Magnetic moments of Li12DyFe (Fm-3c)

The starting structure is that of LaCoCu12 (Fm-3c), with La replaced by Dy, Co replaced by Fe, and Cu replaced by Li.

VASP relaxed the atoms and the lattice in PBE, with PBE PAW potentials (Li_sv, Fe_pv, Dy_3), a 520 eV cutoff, Gaussian smearing of 0.1 eV and 4×4×4 k-points along the computed cell's own vectors. The spins are collinear and spin–orbit coupling is left out, so no moment has an orbital part. An atom's moment is the part within a sphere round it, so the atoms' moments needn't add up to the cell's. In a test, such moments on V to Ni lay typically 0.2 to 0.4 μB from measured ordered moments. In a test, a search of spin orders like the one below ended with antiparallel spins for three in four known antiferromagnets, and with parallel ones for seven in eight ferromagnets.

Computing times, on virtual CPUs of a shared server
Method | k-points | Work | Runs | Total CPU time
PBE (VASP) | 4×4×4 | 1 cell of 28 atoms, relaxed | 3 | 60 min
A total includes any relaxation, mostly from another method's geometry, and further runs for band edges, spin states, other properties or references, whose cells and meshes can differ.

The 4f electrons of Dy are frozen in the core, as in Dy³⁺, so no computed moment includes theirs. By Hund's rules the free ion has 10 μB, from spin and orbit together, and a crystal's field can lower that. The PBE formation energy is against the pure elements, each relaxed by the same method, and has no fitted corrections. In a test on known compounds, such values lay typically 0.05 eV per atom from measured enthalpies, and over 0.18 in one case of ten.

The crystal is cubic, Fm-3c (No. 226), with a = 12.945 Å. These and the sites are of the conventional cell, and the computed one has 28 atoms.

Element | Site | Position | Spin moment in PBE, without the 4f electrons of Dy (μB)
Li | 96i | 0, 0.1768, 0.1190 | −0.01
Fe | 8b | 0, 0, 0 | 2.65
Dy | 8a | 1/4, 1/4, 1/4 | −0.18

Property | Method and value
Net spin moment of the 28-atom cell, without the 4f electrons of Dy | PBE gives 2.93 μB
Formation energy | PBE gives 0.183 eV/atom
Volume | PBE gives 19.37 Å³ per atom

In PBE the state given has parallel spins, and no gap or one of under 0.1 eV. Its spins started with sizes of 3 μB on Fe. The crystal was first relaxed from a start with parallel spins, and one other pattern of signs was then tried at that geometry. The first state is the one given. The other had antiparallel spins that cancel, and lay 21 meV per atom of Fe above it. An order that wasn't tried may lie lower. The relaxation kept the symmetry of the atoms and their starting spins. Any distortions of under 0.02 Å were then averaged out.

As the formation energy is positive, the crystal is unstable against its elements in this method.